Relaxed structures: Ag5CuSn2

Biaxial strain was applied to Ag5CuSn2 in the (001) plane. Positive strain is tensile. Indices refer to the conventional cell of the ordered crystal (Pm). The atoms and the rest of the lattice relaxed, so that the only stress is the imposed one.

Ag5CuSn2 (Pm), +0.8% biaxial strain in the (001) plane, relaxed in r2SCAN:
{"group": "Pm", "cell": {"a": 5.108, "b": 4.764, "c": 5.972, "beta": 90.22}, "sites": [["Ag", "1a", 0.1547, 0, 0.7487], ["Ag", "1a", 0.1715, 0, 0.2509], ["Ag", "1a", 0.6762, 0, 0.5021], ["Ag", "1b", 0.324, 0.5, 0.997], ["Ag", "1b", 0.8333, 0.5, 0.2493], ["Cu", "1b", 0.8349, 0.5, 0.7514], ["Sn", "1a", 0.6777, 0, 0.9907], ["Sn", "1b", 0.3278, 0.5, 0.5101]]}

Ag5CuSn2 (Pm), +0.8% biaxial strain in the (001) plane, relaxed in PBEsol:
{"group": "Pm", "cell": {"a": 5.074, "b": 4.722, "c": 5.869, "beta": 90.38}, "sites": [["Ag", "1a", 0.1539, 0, 0.7489], ["Ag", "1a", 0.1697, 0, 0.2513], ["Ag", "1a", 0.6761, 0, 0.5014], ["Ag", "1b", 0.3236, 0.5, 0.9977], ["Ag", "1b", 0.8343, 0.5, 0.2486], ["Cu", "1b", 0.8369, 0.5, 0.7517], ["Sn", "1a", 0.6737, 0, 0.9914], ["Sn", "1b", 0.3317, 0.5, 0.509]]}

Ag5CuSn2 (Pm), +1.6% biaxial strain in the (001) plane, relaxed in r2SCAN:
{"group": "Pm", "cell": {"a": 5.149, "b": 4.802, "c": 5.911, "beta": 90.3}, "sites": [["Ag", "1a", 0.1538, 0, 0.7487], ["Ag", "1a", 0.1703, 0, 0.2511], ["Ag", "1a", 0.6761, 0, 0.5008], ["Ag", "1b", 0.3236, 0.5, 0.9982], ["Ag", "1b", 0.8347, 0.5, 0.2491], ["Cu", "1b", 0.8354, 0.5, 0.7515], ["Sn", "1a", 0.6762, 0, 0.9907], ["Sn", "1b", 0.33, 0.5, 0.51]]}

Ag5CuSn2 (Pm), +1.6% biaxial strain in the (001) plane, relaxed in PBEsol:
{"group": "Pm", "cell": {"a": 5.114, "b": 4.76, "c": 5.81, "beta": 90.49}, "sites": [["Ag", "1a", 0.1529, 0, 0.749], ["Ag", "1a", 0.1683, 0, 0.2515], ["Ag", "1a", 0.676, 0, 0.5001], ["Ag", "1b", 0.3231, 0.5, 0.9989], ["Ag", "1b", 0.8358, 0.5, 0.2485], ["Cu", "1b", 0.8378, 0.5, 0.7514], ["Sn", "1a", 0.6717, 0, 0.9914], ["Sn", "1b", 0.3345, 0.5, 0.5091]]}

Ag5CuSn2 (Pm), +2.4% biaxial strain in the (001) plane, relaxed in r2SCAN:
{"group": "Pm", "cell": {"a": 5.189, "b": 4.84, "c": 5.854, "beta": 90.45}, "sites": [["Ag", "1a", 0.1531, 0, 0.7489], ["Ag", "1a", 0.1693, 0, 0.2514], ["Ag", "1a", 0.6767, 0, 0.4991], ["Ag", "1b", 0.3221, 0.5, 0.9997], ["Ag", "1b", 0.836, 0.5, 0.2489], ["Cu", "1b", 0.8356, 0.5, 0.7513], ["Sn", "1a", 0.6742, 0, 0.9904], ["Sn", "1b", 0.333, 0.5, 0.5103]]}

Ag5CuSn2 (Pm), +2.4% biaxial strain in the (001) plane, relaxed in PBEsol:
{"group": "Pm", "cell": {"a": 5.154, "b": 4.797, "c": 5.76, "beta": 90.71}, "sites": [["Ag", "1a", 0.1519, 0, 0.7493], ["Ag", "1a", 0.1674, 0, 0.2518], ["Ag", "1a", 0.6766, 0, 0.4984], ["Ag", "1b", 0.3214, 0.5, 0.0003], ["Ag", "1b", 0.8369, 0.5, 0.2485], ["Cu", "1b", 0.8385, 0.5, 0.7512], ["Sn", "1a", 0.6696, 0, 0.991], ["Sn", "1b", 0.3378, 0.5, 0.5096]]}

Ag5CuSn2 (Pm), +2.4% biaxial strain in the (001) plane, other dimensions held, relaxed in r2SCAN:
{"group": "Pm", "cell": {"a": 5.189, "b": 4.84, "c": 6.036, "beta": 90.2}, "sites": [["Ag", "1a", 0.1537, 0, 0.7486], ["Ag", "1a", 0.1706, 0, 0.251], ["Ag", "1a", 0.6771, 0, 0.5018], ["Ag", "1b", 0.3222, 0.5, 0.997], ["Ag", "1b", 0.8341, 0.5, 0.2492], ["Cu", "1b", 0.8362, 0.5, 0.7515], ["Sn", "1a", 0.6775, 0, 0.9904], ["Sn", "1b", 0.3285, 0.5, 0.5104]]}

Ag5CuSn2 (Pm), +2.4% biaxial strain in the (001) plane, other dimensions held, relaxed in PBEsol:
{"group": "Pm", "cell": {"a": 5.154, "b": 4.797, "c": 5.934, "beta": 90.29}, "sites": [["Ag", "1a", 0.1532, 0, 0.749], ["Ag", "1a", 0.1687, 0, 0.2517], ["Ag", "1a", 0.6776, 0, 0.5011], ["Ag", "1b", 0.321, 0.5, 0.9978], ["Ag", "1b", 0.8348, 0.5, 0.2484], ["Cu", "1b", 0.8385, 0.5, 0.7516], ["Sn", "1a", 0.6729, 0, 0.9913], ["Sn", "1b", 0.3332, 0.5, 0.5091]]}
